Relaxed structures: FeAs2

In FeAs2, every Fe atom was replaced by Ru or Os. Each began in the structure of FeAs2, and the atoms and the lattice relaxed within its symmetry.

OsAs2 (Pnnm), relaxed in PBE:
{"group": "Pnnm", "cell": {"a": 5.472, "b": 6.251, "c": 3.05}, "sites": [["As", "4g", 0.171, 0.3653, 0], ["Os", "2a", 0, 0, 0]]}

OsAs2 (Pnnm), held on the lattice of FeAs2, relaxed in PBE:
{"group": "Pnnm", "cell": {"a": 5.304, "b": 5.989, "c": 2.886}, "sites": [["As", "4g", 0.1663, 0.3659, 0], ["Os", "2a", 0, 0, 0]]}
